Relaxed structures from a DFT study of interstitial Cl in Pb2ZrTiO6 (R3m)

They can include metastable forms and reference structures, such as a clean host or a free molecule. Learned potentials proposed many of the starting structures, and made any amorphous part.

A periodic cell (1 Cl, 36 O, 12 Pb, 6 Ti and 6 Zr atoms, charge -1), relaxed in DD-RSH-CAM:
61
Lattice="5.7339 -6.621 -4.7477 -2.867 8.2762 -4.7477 5.7339 6.621 4.7477" pbc="T T T"
O 4.338 2.305 -7.438
Ti 3.214 1.241 -6.189
O 4.276 -0.205 -5.781
Cl 2.456 3.466 -5.516
O 7.222 5.919 -5.314
O -1.269 5.867 -5.185
O 4.412 5.879 -5.196
O 6.021 -1.781 -5.054
O 1.507 6.11 -5.145
Pb 5.571 3.587 -4.839
O 4.274 1.75 -4.628
Zr 5.547 0.205 -4.148
Zr 8.476 4.968 -3.925
Zr 2.859 5.302 -3.78
O 7.068 8.903 -3.057
Pb -0.14 6.368 -2.961
O 8.642 6.751 -3.03
Pb 5.521 -2.863 -2.901
O 4.391 4.107 -2.858
O 4.401 -0.799 -2.78
O 7.308 -0.792 -2.84
O 0.16 1.847 -2.817
O -1.271 4.231 -2.827
O 7.123 4.152 -2.756
O 1.552 9.21 -2.787
O 3.048 -3.166 -2.746
O 1.511 4.28 -2.68
O 4.313 9.141 -2.671
O 5.929 1.688 -2.647
O 2.975 6.846 -2.634
Pb 8.226 1.635 -2.526
Pb 2.697 1.919 -2.504
Pb 5.71 7.006 -2.428
Ti 2.709 8.428 -1.618
Ti 2.799 -1.602 -1.534
Ti 8.477 -1.525 -1.527
Ti -0.044 3.331 -1.498
Ti 5.633 3.42 -1.498
O 8.597 0.094 -0.617
Pb 5.381 0.183 -0.6
O 7.378 7.257 -0.583
O 2.982 0.088 -0.536
O 1.452 2.495 -0.482
O 4.343 2.505 -0.522
O 7.173 2.576 -0.514
O 10.134 2.619 -0.458
O 1.49 7.546 -0.459
O 4.488 7.614 -0.454
O 2.935 9.975 -0.47
O 5.764 4.928 -0.424
Pb 8.275 4.892 -0.183
Pb 5.318 9.873 -0.206
Pb 11.17 0.01 -0.088
Pb 2.605 5.092 -0.145
Zr 2.727 1.651 0.893
Zr 8.482 1.748 0.887
Zr 5.712 6.697 0.918
O 2.951 3.437 1.91
O 7.317 5.789 1.945
O 4.332 5.766 1.965
Pb 5.321 3.513 2.11

A periodic cell (36 O, 12 Pb, 6 Ti and 6 Zr atoms), relaxed in DD-RSH-CAM:
60
Lattice="5.7339 -6.621 -4.7477 -2.867 8.2762 -4.7477 5.7339 6.621 4.7477" pbc="T T T"
O 4.194 2.454 -7.65
Ti 2.938 1.654 -6.251
O 2.856 3.31 -5.369
O 4.312 5.799 -5.357
O 5.778 -1.662 -5.349
O 4.295 0.84 -5.328
O 1.421 5.796 -5.346
O 7.166 5.811 -5.345
Pb 5.726 -6.557 -4.749
Pb 5.837 3.32 -4.743
Pb 0.065 3.368 -4.747
Zr 5.728 -0.004 -3.883
Zr 2.934 4.966 -3.882
Zr 8.646 5.001 -3.877
O 4.211 -0.88 -2.889
O 7.266 -0.868 -2.907
O 5.829 1.737 -2.914
O 4.414 4.05 -2.887
O 1.386 4.103 -2.914
O 7.136 4.07 -2.902
O 2.827 6.704 -2.914
O 8.576 6.733 -2.893
O 1.501 9.025 -2.897
O 4.227 9.018 -2.896
O 7.205 9.023 -2.916
Pb 5.766 -3.312 -2.407
Pb 2.814 1.707 -2.402
Pb 8.473 1.737 -2.438
Pb 0.192 6.642 -2.432
Pb 5.847 6.783 -2.441
Ti 2.9 -1.635 -1.504
Ti 8.606 -1.621 -1.5
Ti -0.025 3.324 -1.502
Ti 5.708 3.36 -1.492
Ti 2.914 8.332 -1.502
O 2.865 -0.009 -0.608
O 8.586 -0.01 -0.599
O 1.441 2.482 -0.607
O 4.322 2.478 -0.591
O 7.177 2.49 -0.605
O 10.07 2.489 -0.577
O 5.762 4.942 -0.581
O 1.46 7.44 -0.605
O 7.192 7.447 -0.604
O 4.311 7.463 -0.596
O 2.852 9.907 -0.573
O 4.309 12.415 -0.6
Pb 5.726 0.016 0.004
Pb 2.85 4.997 0.004
Pb 8.56 5.004 0.001
Zr 2.876 1.672 0.874
Zr 8.59 1.694 0.858
Zr 5.715 6.672 0.853
O 2.848 3.409 1.841
O 8.593 3.419 1.846
O 7.222 5.727 1.833
O 4.257 5.703 1.853
O 5.798 8.388 1.853
O 4.405 10.701 1.856
Pb 5.745 3.503 2.321
